Relaxed structures: CaTi2N3

In CaTi2N3, every Ca atom was replaced by Sr or Ba. Each began in the structure of CaTi2N3, and the atoms and the lattice relaxed within its symmetry.

CaTi2N3 (Immm), relaxed in TM (VASP):
{"group": "Immm", "cell": {"a": 3.308, "b": 4.159, "c": 10.355}, "sites": [["Ca", "2a", 0, 0, 0], ["N", "2c", 0, 0, 0.5], ["N", "4j", 0, 0.5, 0.3001], ["Ti", "4i", 0, 0, 0.3122]]}

CaTi2N3 (Immm), relaxed in r2SCAN+SOC (our DFT code):
{"group": "Immm", "cell": {"a": 3.327, "b": 4.155, "c": 10.289}, "sites": [["Ca", "2a", 0, 0, 0], ["N", "2c", 0, 0, 0.5], ["N", "4j", 0, 0.5, 0.2976], ["Ti", "4i", 0, 0, 0.3122]]}

CaTi2N3 (Immm), relaxed in HSE03 (our DFT code):
{"group": "Immm", "cell": {"a": 3.314, "b": 4.134, "c": 10.283}, "sites": [["Ca", "2a", 0, 0, 0], ["N", "2c", 0, 0, 0.5], ["N", "4j", 0, 0.5, 0.2967], ["Ti", "4i", 0, 0, 0.3128]]}

CaTi2N3 (Immm), relaxed in HSE06 (our DFT code):
{"group": "Immm", "cell": {"a": 3.312, "b": 4.132, "c": 10.28}, "sites": [["Ca", "2a", 0, 0, 0], ["N", "2c", 0, 0, 0.5], ["N", "4j", 0, 0.5, 0.2967], ["Ti", "4i", 0, 0, 0.3129]]}

SrTi2N3 (Immm), relaxed in PBEsol (our DFT code):
{"group": "Immm", "cell": {"a": 3.42, "b": 4.157, "c": 10.336}, "sites": [["N", "2c", 0, 0, 0.5], ["N", "4j", 0, 0.5, 0.2915], ["Sr", "2a", 0, 0, 0], ["Ti", "4i", 0, 0, 0.3116]]}

SrTi2N3 (Immm), relaxed in TM (VASP):
{"group": "Immm", "cell": {"a": 3.439, "b": 4.192, "c": 10.442}, "sites": [["N", "2c", 0, 0, 0.5], ["N", "4j", 0, 0.5, 0.2923], ["Sr", "2a", 0, 0, 0], ["Ti", "4i", 0, 0, 0.3118]]}

SrTi2N3 (Immm), relaxed in r2SCAN+SOC (our DFT code):
{"group": "Immm", "cell": {"a": 3.455, "b": 4.188, "c": 10.383}, "sites": [["N", "2c", 0, 0, 0.5], ["N", "4j", 0, 0.5, 0.2897], ["Sr", "2a", 0, 0, 0], ["Ti", "4i", 0, 0, 0.3119]]}

SrTi2N3 (Immm), relaxed in HSE03 (our DFT code):
{"group": "Immm", "cell": {"a": 3.439, "b": 4.167, "c": 10.358}, "sites": [["N", "2c", 0, 0, 0.5], ["N", "4j", 0, 0.5, 0.2894], ["Sr", "2a", 0, 0, 0], ["Ti", "4i", 0, 0, 0.3123]]}

SrTi2N3 (Immm), relaxed in HSE06 (our DFT code):
{"group": "Immm", "cell": {"a": 3.437, "b": 4.166, "c": 10.353}, "sites": [["N", "2c", 0, 0, 0.5], ["N", "4j", 0, 0.5, 0.2894], ["Sr", "2a", 0, 0, 0], ["Ti", "4i", 0, 0, 0.3123]]}

BaTi2N3 (Immm), relaxed in PBEsol (our DFT code):
{"group": "Immm", "cell": {"a": 3.614, "b": 4.192, "c": 10.325}, "sites": [["Ba", "2a", 0, 0, 0], ["N", "2c", 0, 0, 0.5], ["N", "4j", 0, 0.5, 0.2801], ["Ti", "4i", 0, 0, 0.3106]]}

BaTi2N3 (Immm), relaxed in TM (VASP):
{"group": "Immm", "cell": {"a": 3.633, "b": 4.229, "c": 10.428}, "sites": [["Ba", "2a", 0, 0, 0], ["N", "2c", 0, 0, 0.5], ["N", "4j", 0, 0.5, 0.2809], ["Ti", "4i", 0, 0, 0.3109]]}

BaTi2N3 (Immm), relaxed in r2SCAN+SOC (our DFT code):
{"group": "Immm", "cell": {"a": 3.658, "b": 4.221, "c": 10.384}, "sites": [["Ba", "2a", 0, 0, 0], ["N", "2c", 0, 0, 0.5], ["N", "4j", 0, 0.5, 0.2776], ["Ti", "4i", 0, 0, 0.3111]]}

BaTi2N3 (Immm), relaxed in HSE03 (our DFT code):
{"group": "Immm", "cell": {"a": 3.616, "b": 4.208, "c": 10.381}, "sites": [["Ba", "2a", 0, 0, 0], ["N", "2c", 0, 0, 0.5], ["N", "4j", 0, 0.5, 0.279], ["Ti", "4i", 0, 0, 0.312]]}

BaTi2N3 (Immm), relaxed in HSE06 (our DFT code):
{"group": "Immm", "cell": {"a": 3.612, "b": 4.206, "c": 10.378}, "sites": [["Ba", "2a", 0, 0, 0], ["N", "2c", 0, 0, 0.5], ["N", "4j", 0, 0.5, 0.2791], ["Ti", "4i", 0, 0, 0.312]]}

BaTi2N3 (Immm), held on the lattice of CaTi2N3, relaxed in r2SCAN (our DFT code):
{"group": "Immm", "cell": {"a": 3.327, "b": 4.154, "c": 10.289}, "sites": [["Ba", "2a", 0, 0, 0], ["N", "2c", 0, 0, 0.5], ["N", "4j", 0, 0.5, 0.2874], ["Ti", "4i", 0, 0, 0.313]]}

BaTi2N3 (Immm), held on the lattice of CaTi2N3, relaxed in PBEsol (our DFT code):
{"group": "Immm", "cell": {"a": 3.296, "b": 4.125, "c": 10.244}, "sites": [["Ba", "2a", 0, 0, 0], ["N", "2c", 0, 0, 0.5], ["N", "4j", 0, 0.5, 0.2893], ["Ti", "4i", 0, 0, 0.3126]]}

BaTi2N3 (Immm), held on the lattice of CaTi2N3, relaxed in TM (VASP):
{"group": "Immm", "cell": {"a": 3.308, "b": 4.159, "c": 10.355}, "sites": [["Ba", "2a", 0, 0, 0], ["N", "2c", 0, 0, 0.5], ["N", "4j", 0, 0.5, 0.2901], ["Ti", "4i", 0, 0, 0.3131]]}

BaTi2N3 (Immm), held on the lattice of CaTi2N3, relaxed in r2SCAN+SOC (our DFT code):
{"group": "Immm", "cell": {"a": 3.327, "b": 4.155, "c": 10.29}, "sites": [["Ba", "2a", 0, 0, 0], ["N", "2c", 0, 0, 0.5], ["N", "4j", 0, 0.5, 0.2874], ["Ti", "4i", 0, 0, 0.313]]}

BaTi2N3 (Immm), held on the lattice of CaTi2N3, relaxed in HSE03 (our DFT code):
{"group": "Immm", "cell": {"a": 3.314, "b": 4.134, "c": 10.283}, "sites": [["Ba", "2a", 0, 0, 0], ["N", "2c", 0, 0, 0.5], ["N", "4j", 0, 0.5, 0.2874], ["Ti", "4i", 0, 0, 0.3136]]}

BaTi2N3 (Immm), held on the lattice of CaTi2N3, relaxed in HSE06 (our DFT code):
{"group": "Immm", "cell": {"a": 3.311, "b": 4.132, "c": 10.28}, "sites": [["Ba", "2a", 0, 0, 0], ["N", "2c", 0, 0, 0.5], ["N", "4j", 0, 0.5, 0.2874], ["Ti", "4i", 0, 0, 0.3137]]}
